Relaxed structures: Nb9NiPt17

A second Ni atom was put on Pt sites at different distances from the first, in Ni-doped NbPt2. All runs used one cell of 27 atoms, in which the atoms and the lattice relaxed.

Nb9NiPt17 (Imm2), relaxed in r2SCAN:
{"group": "Imm2", "cell": {"a": 8.4, "b": 11.876, "c": 8.488}, "sites": [["Nb", "2b", 0, 0.5, 0.6667], ["Nb", "4c", 0.1669, 0, 0.1677], ["Nb", "4d", 0, 0.1669, 0.6676], ["Nb", "8e", 0.166, 0.3339, 0.1648], ["Ni", "2b", 0, 0.5, 0.9992], ["Pt", "2b", 0, 0.5, 0.3226], ["Pt", "4c", 0.1669, 0, 0.8309], ["Pt", "4c", 0.1707, 0, 0.5029], ["Pt", "4d", 0, 0.1661, 0.0022], ["Pt", "4d", 0, 0.1668, 0.3319], ["Pt", "8e", 0.1643, 0.3362, 0.8342], ["Pt", "8e", 0.1663, 0.3337, 0.5022]]}

Nb9NiPt17 (Imm2), relaxed in PBEsol:
{"group": "Imm2", "cell": {"a": 8.348, "b": 11.823, "c": 8.427}, "sites": [["Nb", "2a", 0, 0, 0.6663], ["Nb", "4c", 0.1668, 0.5, 0.1658], ["Nb", "4d", 0, 0.333, 0.6658], ["Nb", "8e", 0.1661, 0.166, 0.1683], ["Ni", "2a", 0, 0, 0.334], ["Pt", "2a", 0, 0, 0.0098], ["Pt", "4c", 0.1668, 0.5, 0.5023], ["Pt", "4c", 0.1702, 0.5, 0.8307], ["Pt", "4d", 0, 0.3332, 0.0014], ["Pt", "4d", 0, 0.3337, 0.3313], ["Pt", "8e", 0.1645, 0.164, 0.4992], ["Pt", "8e", 0.1664, 0.1663, 0.8312]]}

Nb9Ni2Pt16 (Immm), close pair, relaxed in r2SCAN:
{"group": "Immm", "cell": {"a": 8.381, "b": 8.469, "c": 11.824}, "sites": [["Nb", "2b", 0, 0.5, 0.5], ["Nb", "4e", 0.1669, 0, 0], ["Nb", "4j", 0, 0.5, 0.1671], ["Nb", "8m", 0.1646, 0, 0.3354], ["Ni", "4h", 0, 0.1602, 0.5], ["Pt", "8l", 0, 0.1651, 0.1665], ["Pt", "8n", 0.1708, 0.3363, 0], ["Pt", "16o", 0.1643, 0.3328, 0.3362]]}

Nb9Ni2Pt16 (Immm), close pair, relaxed in PBEsol:
{"group": "Immm", "cell": {"a": 8.327, "b": 8.409, "c": 11.774}, "sites": [["Nb", "2a", 0, 0, 0], ["Nb", "4e", 0.1669, 0.5, 0.5], ["Nb", "4i", 0, 0, 0.3328], ["Nb", "8m", 0.1648, 0.5, 0.1644], ["Ni", "4g", 0, 0.3391, 0], ["Pt", "8l", 0, 0.3349, 0.3333], ["Pt", "8n", 0.1702, 0.164, 0.5], ["Pt", "16o", 0.1646, 0.1671, 0.164]]}

Nb9Ni2Pt16 (C2/m), middle pair, relaxed in r2SCAN:
{"group": "C2/m", "cell": {"a": 11.898, "b": 11.837, "c": 8.381, "beta": 134.71}, "sites": [["Nb", "2b", 0, 0.5, 0], ["Nb", "4g", 0, 0.1655, 0], ["Nb", "4i", 0.0011, 0.5, 0.3346], ["Nb", "8j", 0.0027, 0.1663, 0.6701], ["Ni", "4i", 0.1668, 0, 0.0004], ["Pt", "4i", 0.1555, 0, 0.3184], ["Pt", "4i", 0.1636, 0, 0.6676], ["Pt", "8j", 0.1652, 0.3335, 0.3321], ["Pt", "8j", 0.1676, 0.3368, 0.9982], ["Pt", "8j", 0.1677, 0.3367, 0.6696]]}

Nb9Ni2Pt16 (C2/m), middle pair, relaxed in PBEsol:
{"group": "C2/m", "cell": {"a": 11.821, "b": 11.784, "c": 8.329, "beta": 134.74}, "sites": [["Nb", "2b", 0, 0.5, 0], ["Nb", "4g", 0, 0.1654, 0], ["Nb", "4i", 0.0005, 0.5, 0.3339], ["Nb", "8j", 0.0025, 0.1663, 0.6698], ["Ni", "4i", 0.1667, 0, 0.0002], ["Pt", "4i", 0.1565, 0, 0.3198], ["Pt", "4i", 0.1638, 0, 0.6673], ["Pt", "8j", 0.1652, 0.3334, 0.3321], ["Pt", "8j", 0.1675, 0.3364, 0.9984], ["Pt", "8j", 0.1676, 0.3364, 0.6693]]}

Nb9Ni2Pt16 (C2/m), far pair, relaxed in r2SCAN:
{"group": "C2/m", "cell": {"a": 14.543, "b": 8.383, "c": 8.455, "beta": 125.5}, "sites": [["Nb", "2a", 0, 0, 0], ["Nb", "4g", 0, 0.3344, 0], ["Nb", "4i", 0.1662, 0.5, 0.6672], ["Nb", "8j", 0.1674, 0.1662, 0.6645], ["Ni", "4i", 0.1664, 0.5, 0.3348], ["Pt", "4i", 0.0008, 0, 0.6659], ["Pt", "4i", 0.1671, 0.5, 0.0111], ["Pt", "8j", 0.0028, 0.3359, 0.335], ["Pt", "8j", 0.1671, 0.1665, 0.0026], ["Pt", "8j", 0.1694, 0.1674, 0.336]]}

Nb9Ni2Pt16 (C2/m), far pair, relaxed in PBEsol:
{"group": "C2/m", "cell": {"a": 14.466, "b": 8.331, "c": 8.396, "beta": 125.44}, "sites": [["Nb", "2a", 0, 0, 0], ["Nb", "4g", 0, 0.3344, 0], ["Nb", "4i", 0.1662, 0.5, 0.6668], ["Nb", "8j", 0.1674, 0.1662, 0.6649], ["Ni", "4i", 0.1665, 0.5, 0.3344], ["Pt", "4i", 0.0007, 0, 0.6658], ["Pt", "4i", 0.167, 0.5, 0.0101], ["Pt", "8j", 0.0026, 0.3356, 0.335], ["Pt", "8j", 0.167, 0.1665, 0.0025], ["Pt", "8j", 0.1692, 0.1673, 0.3358]]}
